Relaxed structures: CdZnS2

In CdZnS2, every S atom was replaced by O, Se or Te. Each began in the structure of CdZnS2, and the atoms and the lattice relaxed within its symmetry.

CdZnSe2 (P3m1), held on the lattice of CdZnS2, relaxed in PBEsol (VASP):
{"group": "P3m1", "cell": {"a": 3.94, "c": 6.534}, "sites": [["Cd", "1b", "1/3", "2/3", 0.5112], ["Se", "1a", 0, 0, 0.3522], ["Se", "1b", "1/3", "2/3", 0.8938], ["Zn", "1a", 0, 0, 0.9947]]}
